Relaxed structures: TiPt

The outermost plane of Pt on both faces of a (110) film of TiPt was replaced by Ni, Pd or Au. The film has 14 atoms in its cell. They relaxed, at the in-plane lattice that an earlier step gave it.

A (110) film of TiPt, about 8 Å thick, relaxed in PBEsol:
14
Lattice="5.33 0 0 0 4.8258 0 0 0 20.0508" pbc="T T F"
Pt 4.748 1.295 6.6
Ti 2.12 0.914 6.664
Ti 0.127 3.634 7.416
Pt 2.812 3.462 7.623
Ti 3.831 1.019 8.864
Pt 1.127 1.665 8.879
Pt 4.501 3.447 10.025
Ti 1.836 3.986 10.025
Ti 5.172 1.019 11.187
Pt 2.546 1.665 11.172
Pt 0.861 3.462 12.428
Ti 3.545 3.634 12.635
Ti 1.552 0.914 13.387
Pt 4.255 1.295 13.451

A (110) film of TiPt, about 8 Å thick, relaxed in r2SCAN:
14
Lattice="5.33 0 0 0 4.8258 0 0 0 20.0508" pbc="T T F"
Ti 2.075 0.94 6.607
Pt 4.711 1.255 6.55
Ti 0.101 3.594 7.362
Pt 2.772 3.489 7.583
Ti 3.825 1.041 8.838
Pt 1.122 1.666 8.87
Pt 4.501 3.469 10.025
Ti 1.836 3.973 10.025
Ti 5.178 1.041 11.212
Pt 2.551 1.666 11.181
Pt 0.901 3.489 12.468
Ti 3.572 3.594 12.689
Ti 1.597 0.94 13.444
Pt 4.291 1.255 13.501

A (110) film of TiPt, about 8 Å thick, with Ni for the outermost Pt, relaxed in PBEsol:
14
Lattice="5.33 0 0 0 4.8258 0 0 0 19.8505" pbc="T T F"
Ti 2.162 0.883 6.63
Ni 4.766 1.371 6.686
Ti 0.159 3.663 7.384
Pt 2.888 3.418 7.53
Ti 3.862 1.015 8.74
Pt 1.124 1.641 8.766
Pt 4.501 3.425 9.925
Ti 1.836 4.004 9.925
Ti 5.14 1.015 11.111
Pt 2.549 1.641 11.085
Pt 0.785 3.418 12.32
Ti 3.513 3.663 12.466
Ti 1.511 0.883 13.22
Ni 4.237 1.371 13.164

A (110) film of TiPt, about 8 Å thick, with Ni for the outermost Pt, relaxed in r2SCAN:
14
Lattice="5.33 0 0 0 4.8258 0 0 0 19.8505" pbc="T T F"
Ti 2.121 0.904 6.582
Ni 4.726 1.335 6.642
Ti 0.134 3.629 7.325
Pt 2.859 3.437 7.494
Ti 3.864 1.037 8.715
Pt 1.118 1.646 8.758
Pt 4.501 3.447 9.925
Ti 1.836 3.99 9.925
Ti 5.139 1.037 11.136
Pt 2.555 1.646 11.093
Pt 0.814 3.437 12.356
Ti 3.539 3.629 12.525
Ni 4.277 1.335 13.209
Ti 1.552 0.904 13.269

A (110) film of TiPt, about 8 Å thick, with Pd for the outermost Pt, relaxed in PBEsol:
14
Lattice="5.33 0 0 0 4.8258 0 0 0 19.8505" pbc="T T F"
Pd 4.804 1.39 6.474
Ti 2.183 0.872 6.619
Ti 0.176 3.69 7.421
Pt 2.87 3.426 7.543
Ti 3.856 0.997 8.759
Pt 1.128 1.627 8.769
Pt 4.501 3.404 9.925
Ti 1.836 4.002 9.925
Ti 5.147 0.997 11.091
Pt 2.545 1.627 11.082
Pt 0.803 3.426 12.308
Ti 3.497 3.69 12.429
Ti 1.49 0.872 13.231
Pd 4.199 1.39 13.377

A (110) film of TiPt, about 8 Å thick, with Pd for the outermost Pt, relaxed in r2SCAN:
14
Lattice="5.33 0 0 0 4.8258 0 0 0 19.8505" pbc="T T F"
Pd 4.775 1.345 6.413
Ti 2.151 0.892 6.58
Ti 0.149 3.643 7.348
Pt 2.843 3.446 7.512
Ti 3.862 1.022 8.736
Pt 1.123 1.643 8.764
Pt 4.501 3.436 9.925
Ti 1.836 3.996 9.925
Ti 5.141 1.022 11.114
Pt 2.55 1.643 11.086
Pt 0.829 3.446 12.338
Ti 3.524 3.643 12.503
Ti 1.522 0.892 13.27
Pd 4.228 1.345 13.438

A (110) film of TiPt, about 8 Å thick, with Au for the outermost Pt, relaxed in PBEsol:
14
Lattice="5.33 0 0 0 4.8258 0 0 0 19.8505" pbc="T T F"
Au 4.805 1.41 6.33
Ti 2.19 0.87 6.618
Ti 0.215 3.729 7.457
Pt 2.885 3.414 7.554
Ti 3.864 0.976 8.777
Pt 1.121 1.609 8.771
Pt 4.501 3.372 9.925
Ti 1.836 4.022 9.925
Ti 5.139 0.976 11.074
Pt 2.552 1.609 11.08
Pt 0.787 3.414 12.297
Ti 3.458 3.729 12.394
Ti 1.483 0.87 13.233
Au 4.198 1.41 13.52

A (110) film of TiPt, about 8 Å thick, with Au for the outermost Pt, relaxed in r2SCAN:
14
Lattice="5.33 0 0 0 4.8258 0 0 0 19.8505" pbc="T T F"
Au 4.794 1.339 6.237
Ti 2.168 0.889 6.609
Ti 0.173 3.656 7.355
Pt 2.863 3.439 7.532
Ti 3.878 1.008 8.76
Pt 1.116 1.647 8.775
Pt 4.501 3.417 9.925
Ti 1.836 4.039 9.925
Ti 5.125 1.008 11.09
Pt 2.557 1.647 11.076
Pt 0.81 3.439 12.318
Ti 3.5 3.656 12.495
Ti 1.504 0.889 13.242
Au 4.208 1.339 13.613
